Relaxed structures: InGaSTe

Biaxial strain was applied to InGaSTe in the (001) plane. Positive strain is tensile. Indices refer to the conventional cell of the ordered crystal (Pm). The atoms and the rest of the lattice relaxed, so that the only stress is the imposed one.

InGaSTe (Pm), relaxed in LDA (CP2K):
{"group": "Pm", "cell": {"a": 4.763, "b": 4.032, "c": 10.534, "beta": 91.48}, "sites": [["Ga", "1a", 0.118, 0, 0.1218], ["Ga", "1a", 0.9131, 0, 0.9015], ["In", "1b", 0.4337, 0.5, 0.609], ["In", "1b", 0.6285, 0.5, 0.3654], ["S", "1a", 0.943, 0, 0.3252], ["S", "1b", 0.3884, 0.5, 0.1536], ["Te", "1a", 0.0256, 0, 0.6521], ["Te", "1b", 0.5497, 0.5, 0.8714]]}

InGaSTe (Pm), -2% biaxial strain in the (001) plane, relaxed in PBEsol (our DFT code):
{"group": "Pm", "cell": {"a": 4.705, "b": 3.972, "c": 10.709, "beta": 91.39}, "sites": [["Ga", "1a", 0.1216, 0, 0.1219], ["Ga", "1a", 0.9074, 0, 0.9035], ["In", "1b", 0.4351, 0.5, 0.6081], ["In", "1b", 0.628, 0.5, 0.3653], ["S", "1a", 0.958, 0, 0.3263], ["S", "1b", 0.407, 0.5, 0.1506], ["Te", "1a", 0.0116, 0, 0.6543], ["Te", "1b", 0.5312, 0.5, 0.8701]]}

InGaSTe (Pm), -2% biaxial strain in the (001) plane, relaxed in LDA (CP2K):
{"group": "Pm", "cell": {"a": 4.668, "b": 3.951, "c": 10.641, "beta": 91.37}, "sites": [["Ga", "1a", 0.1186, 0, 0.122], ["Ga", "1a", 0.9097, 0, 0.9033], ["In", "1b", 0.4376, 0.5, 0.6083], ["In", "1b", 0.6255, 0.5, 0.3653], ["S", "1a", 0.9567, 0, 0.3268], ["S", "1b", 0.4051, 0.5, 0.1505], ["Te", "1a", 0.0133, 0, 0.6531], ["Te", "1b", 0.5334, 0.5, 0.8708]]}

InGaSTe (Pm), -1% biaxial strain in the (001) plane, relaxed in PBEsol (our DFT code):
{"group": "Pm", "cell": {"a": 4.753, "b": 4.012, "c": 10.655, "beta": 91.45}, "sites": [["Ga", "1a", 0.1212, 0, 0.1218], ["Ga", "1a", 0.9091, 0, 0.9025], ["In", "1b", 0.4329, 0.5, 0.6084], ["In", "1b", 0.6297, 0.5, 0.3655], ["S", "1a", 0.9511, 0, 0.3256], ["S", "1b", 0.3986, 0.5, 0.1522], ["Te", "1a", 0.0177, 0, 0.6537], ["Te", "1b", 0.5396, 0.5, 0.8703]]}

InGaSTe (Pm), -1% biaxial strain in the (001) plane, relaxed in LDA (CP2K):
{"group": "Pm", "cell": {"a": 4.716, "b": 3.991, "c": 10.586, "beta": 91.43}, "sites": [["Ga", "1a", 0.1184, 0, 0.1219], ["Ga", "1a", 0.9115, 0, 0.9024], ["In", "1b", 0.4352, 0.5, 0.6086], ["In", "1b", 0.6272, 0.5, 0.3655], ["S", "1a", 0.95, 0, 0.326], ["S", "1b", 0.3969, 0.5, 0.152], ["Te", "1a", 0.0192, 0, 0.6526], ["Te", "1b", 0.5416, 0.5, 0.8711]]}

InGaSTe (Pm), +1% biaxial strain in the (001) plane, relaxed in PBEsol (our DFT code):
{"group": "Pm", "cell": {"a": 4.849, "b": 4.094, "c": 10.556, "beta": 91.6}, "sites": [["Ga", "1a", 0.1192, 0, 0.1219], ["Ga", "1a", 0.9139, 0, 0.9006], ["In", "1b", 0.4313, 0.5, 0.6092], ["In", "1b", 0.631, 0.5, 0.3652], ["S", "1a", 0.9359, 0, 0.3237], ["S", "1b", 0.3803, 0.5, 0.1555], ["Te", "1a", 0.0312, 0, 0.6527], ["Te", "1b", 0.5572, 0.5, 0.871]]}

InGaSTe (Pm), +1% biaxial strain in the (001) plane, relaxed in LDA (CP2K):
{"group": "Pm", "cell": {"a": 4.811, "b": 4.072, "c": 10.483, "beta": 91.55}, "sites": [["Ga", "1a", 0.1171, 0, 0.1218], ["Ga", "1a", 0.9153, 0, 0.9005], ["In", "1b", 0.4331, 0.5, 0.6094], ["In", "1b", 0.6293, 0.5, 0.3652], ["S", "1a", 0.9356, 0, 0.3242], ["S", "1b", 0.3794, 0.5, 0.1553], ["Te", "1a", 0.0323, 0, 0.6516], ["Te", "1b", 0.558, 0.5, 0.8719]]}

InGaSTe (Pm), +2% biaxial strain in the (001) plane, relaxed in PBEsol (our DFT code):
{"group": "Pm", "cell": {"a": 4.897, "b": 4.134, "c": 10.509, "beta": 91.7}, "sites": [["Ga", "1a", 0.1176, 0, 0.1221], ["Ga", "1a", 0.9171, 0, 0.8996], ["In", "1b", 0.4315, 0.5, 0.6098], ["In", "1b", 0.6308, 0.5, 0.3649], ["S", "1a", 0.9275, 0, 0.3226], ["S", "1b", 0.3703, 0.5, 0.1573], ["Te", "1a", 0.0385, 0, 0.6521], ["Te", "1b", 0.5666, 0.5, 0.8716]]}

InGaSTe (Pm), +2% biaxial strain in the (001) plane, relaxed in LDA (CP2K):
{"group": "Pm", "cell": {"a": 4.859, "b": 4.112, "c": 10.433, "beta": 91.63}, "sites": [["Ga", "1a", 0.1159, 0, 0.1219], ["Ga", "1a", 0.9182, 0, 0.8995], ["In", "1b", 0.4331, 0.5, 0.61], ["In", "1b", 0.6293, 0.5, 0.3649], ["S", "1a", 0.9276, 0, 0.3231], ["S", "1b", 0.3697, 0.5, 0.157], ["Te", "1a", 0.0393, 0, 0.651], ["Te", "1b", 0.5668, 0.5, 0.8725]]}

InGaSTe (Pm), +2% biaxial strain in the (001) plane, other dimensions held, relaxed in PBEsol (our DFT code):
{"group": "Pm", "cell": {"a": 4.897, "b": 4.134, "c": 10.605, "beta": 91.55}, "sites": [["Ga", "1a", 0.1163, 0, 0.1222], ["Ga", "1a", 0.9178, 0, 0.9003], ["In", "1b", 0.4346, 0.5, 0.61], ["In", "1b", 0.6274, 0.5, 0.3643], ["S", "1a", 0.925, 0, 0.3215], ["S", "1b", 0.3702, 0.5, 0.1571], ["Te", "1a", 0.0412, 0, 0.6538], ["Te", "1b", 0.5676, 0.5, 0.8708]]}

InGaSTe (Pm), +2% biaxial strain in the (001) plane, other dimensions held, relaxed in LDA (CP2K):
{"group": "Pm", "cell": {"a": 4.859, "b": 4.112, "c": 10.533, "beta": 91.51}, "sites": [["Ga", "1a", 0.1146, 0, 0.122], ["Ga", "1a", 0.9191, 0, 0.9002], ["In", "1b", 0.4361, 0.5, 0.6102], ["In", "1b", 0.6259, 0.5, 0.3644], ["S", "1a", 0.9251, 0, 0.322], ["S", "1b", 0.3698, 0.5, 0.1568], ["Te", "1a", 0.0416, 0, 0.6526], ["Te", "1b", 0.5678, 0.5, 0.8718]]}
